Crystal record: CdAl2O4 (R3m)

This crystal was derived from CdGa2O4 (R3m; itself made from MgGa2O4 by substitution) by replacing Ga by Al.

Method
We optimised the atoms and lattice with plane-wave PBEsol in VASP, keeping the symmetry. We then ran the hybrid HSE06@PBE (GPAW) on the result. For comparison we relaxed it with the machine-learned potential MACE-MPA-0.

Computing times, on virtual CPUs of a shared server
Method | k-points | One run
PBEsol (VASP) | 6×6×6 | not given
HSE06@PBE (GPAW) | 3×3×3 | 2.5 min on 4 CPUs
MACE-MPA-0 | n/a | under 1 s on 1 CPU
One run is the wall time to compute the 14-atom cell from scratch, at fixed geometry with those k-points, plus any analysis of its bands, orbitals and charges, which differs between methods.

Structure
{"space_group": "R3m (No. 160, hexagonal axes)", "abc_angstrom": [5.698, 5.698, 16.299], "angles": [90, 90, 120], "sites": [["O", "9b", 0.5006, 0.0012, 0.2824], ["O", "3a", 0, 0, 0.7301], ["O", "3a", 0, 0, 0.283], ["O", "9b", 0.1713, 0.3426, 0.0741], ["Al", "9b", 0.0102, 0.5051, 0.0065], ["Al", "3a", 0, 0, 0.032], ["Cd", "3a", 0, 0, 0.8559], ["Cd", "3a", 0, 0, 0.5097]]}

Al has 6 O at 1.82 to 2.12 Å.

Properties
Band gap (eV): PBEsol gives 2.28, HSE06@PBE gives 4.06
Formation energy (eV/atom): PBEsol gives −2.485, MACE-MPA-0 gives −2.532
Volume per atom (Å³): PBEsol gives 10.91, MACE-MPA-0 gives 11.27
Bulk modulus (GPa): MACE-MPA-0 gives 141
Harmonic-mean electron mass (m_e): PBEsol gives 0.309

In PBEsol the gap is indirect; the valence edge is mainly O p; the conduction edge is mainly Cd s and O s.

Stability
At 0 K, MACE-MPA-0 finds no imaginary vibration at the zone centre.